Crystal record: Ag3Zn3Pb2 (Pmm2)

Ag3Zn3Pb2 was built from Ag3Zn3Sn2 (Pmm2; itself made from Ag3Sn by substitution) by replacing Sn by Pb.

Method
We optimised the atoms and lattice with plane-wave r2SCAN in our DFT code, keeping the symmetry. For comparison we relaxed it with PBE (our DFT code) and the machine-learned potential PET-OMat-S.

Computing times, on virtual CPUs of a shared Intel Xeon (Granite Rapids) server
Method | k-points | One run
r2SCAN (our DFT code) | 8×6×7 | 3.9 min on 2 CPUs
r2SCAN (VASP) | 8×6×7 | not given
PBE (our DFT code) | 8×6×7 | 4.4 min on 1 CPU
r2SCAN+SOC (our DFT code) | 8×6×7 | 14 min on 2 CPUs
PET-OMat-S | n/a | under 1 s on 1 CPU
One run is the wall time to compute the 8-atom cell from scratch, at fixed geometry with those k-points, plus any analysis of its bands, orbitals and charges, which differs between methods.

The density of states is a broadened average over interpolated bands, and can be 20% or more from the value at the Fermi level itself.

Structure
The crystal is orthorhombic (Pmm2). Its primitive cell in fractional coordinates:
a, b, c = 4.443, 5.719, 6.334 Å; α, β, γ = 90°, 90°, 90°
Zn 0.5 0 0.2385
Zn 0 0.2469 0.1275
Zn 0 0.7531 0.1275
Ag 0 0.5 0.7553
Ag 0.5 0.2454 0.8814
Ag 0.5 0.7546 0.8814
Pb 0 0 0.5814
Pb 0.5 0.5 0.4071

Properties
Property | r2SCAN | PBE | PET-OMat-S
Formation energy (eV/atom) | 0.097 | 0.068 | 0.058
Volume per atom (Å³) | 20.12 | 20.94 | 20.92
Density of states at E_F (states/eV per atom) | 0.31 | 0.34 | n/a

It has no band gap in r2SCAN.

Stability
At 0 K, PET-OMat-S finds almost no stiffness against one strain. In r2SCAN it is unstable against its elements.